Relaxed structures: Y3Al

In Y3Al, every Al atom was replaced by Mg, Si or Ga. Each began in the structure of Y3Al, and the atoms and the lattice relaxed within its symmetry.

Y3Al (Pm-3m), relaxed in OFR2 (VASP):
{"group": "Pm-3m", "cell": {"a": 4.741}, "sites": [["Al", "1a", 0, 0, 0], ["Y", "3c", 0, 0.5, 0.5]]}

Y3Al (Pm-3m), relaxed in AM05 (SIESTA):
{"group": "Pm-3m", "cell": {"a": 4.724}, "sites": [["Al", "1a", 0, 0, 0], ["Y", "3c", 0, 0.5, 0.5]]}

Y3Mg (Pm-3m), relaxed in PBEsol (our DFT code):
{"group": "Pm-3m", "cell": {"a": 4.866}, "sites": [["Mg", "1a", 0, 0, 0], ["Y", "3c", 0, 0.5, 0.5]]}

Y3Mg (Pm-3m), relaxed in LDA (GPAW):
{"group": "Pm-3m", "cell": {"a": 4.789}, "sites": [["Mg", "1a", 0, 0, 0], ["Y", "3c", 0, 0.5, 0.5]]}

Y3Mg (Pm-3m), relaxed in r2SCAN (our DFT code):
{"group": "Pm-3m", "cell": {"a": 4.963}, "sites": [["Mg", "1a", 0, 0, 0], ["Y", "3c", 0, 0.5, 0.5]]}

Y3Mg (Pm-3m), relaxed in OFR2 (VASP):
{"group": "Pm-3m", "cell": {"a": 4.906}, "sites": [["Mg", "1a", 0, 0, 0], ["Y", "3c", 0, 0.5, 0.5]]}

Y3Mg (Pm-3m), relaxed in AM05 (SIESTA):
{"group": "Pm-3m", "cell": {"a": 4.881}, "sites": [["Mg", "1a", 0, 0, 0], ["Y", "3c", 0, 0.5, 0.5]]}

Y3Si (Pm-3m), unstable to distortion according to a learned potential, relaxed in PBEsol (our DFT code):
{"group": "Pm-3m", "cell": {"a": 4.584}, "sites": [["Si", "1a", 0, 0, 0], ["Y", "3c", 0, 0.5, 0.5]]}

Y3Si (Pm-3m), unstable to distortion according to a learned potential, relaxed in LDA (GPAW):
{"group": "Pm-3m", "cell": {"a": 4.528}, "sites": [["Si", "1a", 0, 0, 0], ["Y", "3c", 0, 0.5, 0.5]]}

Y3Si (Pm-3m), unstable to distortion according to a learned potential, relaxed in OFR2 (VASP):
{"group": "Pm-3m", "cell": {"a": 4.616}, "sites": [["Si", "1a", 0, 0, 0], ["Y", "3c", 0, 0.5, 0.5]]}

Y3Si (Pm-3m), unstable to distortion according to a learned potential, relaxed in AM05 (SIESTA):
{"group": "Pm-3m", "cell": {"a": 4.595}, "sites": [["Si", "1a", 0, 0, 0], ["Y", "3c", 0, 0.5, 0.5]]}

Y3Ga (Pm-3m), relaxed in PBEsol (our DFT code):
{"group": "Pm-3m", "cell": {"a": 4.662}, "sites": [["Ga", "1a", 0, 0, 0], ["Y", "3c", 0, 0.5, 0.5]]}

Y3Ga (Pm-3m), relaxed in LDA (GPAW):
{"group": "Pm-3m", "cell": {"a": 4.598}, "sites": [["Ga", "1a", 0, 0, 0], ["Y", "3c", 0, 0.5, 0.5]]}

Y3Ga (Pm-3m), relaxed in r2SCAN (our DFT code):
{"group": "Pm-3m", "cell": {"a": 4.733}, "sites": [["Ga", "1a", 0, 0, 0], ["Y", "3c", 0, 0.5, 0.5]]}

Y3Ga (Pm-3m), relaxed in OFR2 (VASP):
{"group": "Pm-3m", "cell": {"a": 4.685}, "sites": [["Ga", "1a", 0, 0, 0], ["Y", "3c", 0, 0.5, 0.5]]}

Y3Ga (Pm-3m), relaxed in AM05 (SIESTA):
{"group": "Pm-3m", "cell": {"a": 4.675}, "sites": [["Ga", "1a", 0, 0, 0], ["Y", "3c", 0, 0.5, 0.5]]}

Y3Mg (Pm-3m), held on the lattice of Y3Al, relaxed in PBEsol (our DFT code):
{"group": "Pm-3m", "cell": {"a": 4.714}, "sites": [["Mg", "1a", 0, 0, 0], ["Y", "3c", 0, 0.5, 0.5]]}

Y3Mg (Pm-3m), held on the lattice of Y3Al, relaxed in LDA (GPAW):
{"group": "Pm-3m", "cell": {"a": 4.653}, "sites": [["Mg", "1a", 0, 0, 0], ["Y", "3c", 0, 0.5, 0.5]]}

Y3Mg (Pm-3m), held on the lattice of Y3Al, relaxed in r2SCAN (our DFT code):
{"group": "Pm-3m", "cell": {"a": 4.785}, "sites": [["Mg", "1a", 0, 0, 0], ["Y", "3c", 0, 0.5, 0.5]]}

Y3Mg (Pm-3m), held on the lattice of Y3Al, relaxed in OFR2 (VASP):
{"group": "Pm-3m", "cell": {"a": 4.741}, "sites": [["Mg", "1a", 0, 0, 0], ["Y", "3c", 0, 0.5, 0.5]]}

Y3Mg (Pm-3m), held on the lattice of Y3Al, relaxed in AM05 (SIESTA):
{"group": "Pm-3m", "cell": {"a": 4.724}, "sites": [["Mg", "1a", 0, 0, 0], ["Y", "3c", 0, 0.5, 0.5]]}
